Relaxed structures: VSn2Se6

Shear strain was applied to VSn2Se6 between [1-100] and [0001]. The strain is the decrease of the right angle between them, in hundredths of a radian. Indices refer to the conventional cell of the ordered crystal (P-3m1). Only the atoms relaxed in the strained cells.

VSn2Se6 (P-3m1), +1.12% shear strain between [1-100] and [0001], spin-polarized, relaxed in PBE+D3(BJ) (VASP):
{"group": "C2/m", "cell": {"a": 6.462, "b": 3.731, "c": 17.471, "beta": 90.64}, "sites": [["Se", "4i", 0.1684, 0.5, 0.2694], ["Se", "4i", 0.1688, 0.5, 0.5789], ["Se", "4i", 0.169, 0.5, 0.9176], ["Sn", "4i", 0.0003, 0, 0.8241], ["V", "2c", 0, 0, 0.5]]}

VSn2Se6 (P-3m1), +2.25% shear strain between [1-100] and [0001], spin-polarized, relaxed in PBE+D3(BJ) (VASP):
{"group": "C2/m", "cell": {"a": 6.462, "b": 3.731, "c": 17.472, "beta": 91.29}, "sites": [["Se", "4i", 0.1701, 0.5, 0.2694], ["Se", "4i", 0.1711, 0.5, 0.5789], ["Se", "4i", 0.1715, 0.5, 0.9176], ["Sn", "4i", 0.0007, 0, 0.8241], ["V", "2c", 0, 0, 0.5]]}

VSn2Se6 (P-3m1), +3.38% shear strain between [1-100] and [0001], spin-polarized, relaxed in PBE+D3(BJ) (VASP):
{"group": "C2/m", "cell": {"a": 6.463, "b": 3.731, "c": 17.474, "beta": 91.94}, "sites": [["Se", "4i", 0.1718, 0.5, 0.2694], ["Se", "4i", 0.1733, 0.5, 0.5789], ["Se", "4i", 0.1742, 0.5, 0.9176], ["Sn", "4i", 0.0012, 0, 0.8241], ["V", "2c", 0, 0, 0.5]]}
